Relaxed structures: HfZrTiS6

In HfZrTiS6, every S atom was replaced by O, Se or Te. Each began in the structure of HfZrTiS6, and the atoms and the lattice relaxed within its symmetry.

HfZrTiS6 (Cm), relaxed in rev-vdW-DF2 (VASP):
{"group": "Cm", "cell": {"a": 13.094, "b": 3.561, "c": 8.444, "beta": 105.09}, "sites": [["Hf", "2a", 0.499, 0.5, 0.9939], ["S", "2a", 0.0236, 0, 0.3041], ["S", "2a", 0.1403, 0.5, 0.0249], ["S", "2a", 0.2014, 0.5, 0.6487], ["S", "2a", 0.3105, 0, 0.3716], ["S", "2a", 0.358, 0, 0.9635], ["S", "2a", 0.4661, 0.5, 0.6869], ["Ti", "2a", 0.3336, 0, 0.6672], ["Zr", "2a", 0.1674, 0.5, 0.3391]]}

HfZrTiSe6 (Cm), relaxed in r2SCAN+D3(BJ) (VASP):
{"group": "Cm", "cell": {"a": 13.846, "b": 3.698, "c": 8.869, "beta": 106.28}, "sites": [["Hf", "2a", 0.499, 0.5, 0.9953], ["Se", "2a", 0.0233, 0, 0.3049], ["Se", "2a", 0.1404, 0.5, 0.0239], ["Se", "2a", 0.2003, 0.5, 0.6479], ["Se", "2a", 0.3108, 0, 0.3698], ["Se", "2a", 0.358, 0, 0.9653], ["Se", "2a", 0.4672, 0.5, 0.6881], ["Ti", "2a", 0.3336, 0, 0.6672], ["Zr", "2a", 0.1675, 0.5, 0.3377]]}

HfZrTiTe6 (Cm), relaxed in r2SCAN+D3(BJ) (VASP):
{"group": "Cm", "cell": {"a": 15.021, "b": 3.907, "c": 9.517, "beta": 107.78}, "sites": [["Hf", "2a", 0.4992, 0.5, 0.9976], ["Te", "2a", 0.0213, 0, 0.3089], ["Te", "2a", 0.1428, 0.5, 0.0209], ["Te", "2a", 0.1968, 0.5, 0.6485], ["Te", "2a", 0.3132, 0, 0.3649], ["Te", "2a", 0.3558, 0, 0.9694], ["Te", "2a", 0.4701, 0.5, 0.6874], ["Ti", "2a", 0.3331, 0, 0.6661], ["Zr", "2a", 0.1677, 0.5, 0.3363]]}

HfZrTiTe6 (Cm), relaxed in rev-vdW-DF2 (VASP):
{"group": "Cm", "cell": {"a": 14.892, "b": 3.871, "c": 9.43, "beta": 107.77}, "sites": [["Hf", "2a", 0.4991, 0.5, 0.9982], ["Te", "2a", 0.0194, 0, 0.3123], ["Te", "2a", 0.1452, 0.5, 0.0185], ["Te", "2a", 0.1943, 0.5, 0.6504], ["Te", "2a", 0.3158, 0, 0.3621], ["Te", "2a", 0.353, 0, 0.9717], ["Te", "2a", 0.4724, 0.5, 0.6851], ["Ti", "2a", 0.3329, 0, 0.6657], ["Zr", "2a", 0.168, 0.5, 0.3359]]}

HfZrTiSe6 (Cm), held on the lattice of HfZrTiS6, relaxed in r2SCAN+D3(BJ) (VASP):
{"group": "Cm", "cell": {"a": 13.149, "b": 3.573, "c": 8.482, "beta": 105.22}, "sites": [["Hf", "2a", 0.4985, 0.5, 0.9956], ["Se", "2a", 0.017, 0, 0.3116], ["Se", "2a", 0.1467, 0.5, 0.0176], ["Se", "2a", 0.1937, 0.5, 0.6538], ["Se", "2a", 0.3176, 0, 0.363], ["Se", "2a", 0.3511, 0, 0.9718], ["Se", "2a", 0.4738, 0.5, 0.6819], ["Ti", "2a", 0.3336, 0, 0.6672], ["Zr", "2a", 0.168, 0.5, 0.3375]]}

HfZrTiSe6 (Cm), held on the lattice of HfZrTiS6, relaxed in rev-vdW-DF2 (VASP):
{"group": "Cm", "cell": {"a": 13.091, "b": 3.563, "c": 8.445, "beta": 105.11}, "sites": [["Hf", "2a", 0.4983, 0.5, 0.9957], ["Se", "2a", 0.0154, 0, 0.3141], ["Se", "2a", 0.1488, 0.5, 0.0159], ["Se", "2a", 0.1917, 0.5, 0.6555], ["Se", "2a", 0.3197, 0, 0.3608], ["Se", "2a", 0.3488, 0, 0.9738], ["Se", "2a", 0.4756, 0.5, 0.6799], ["Ti", "2a", 0.3334, 0, 0.6667], ["Zr", "2a", 0.1683, 0.5, 0.3376]]}
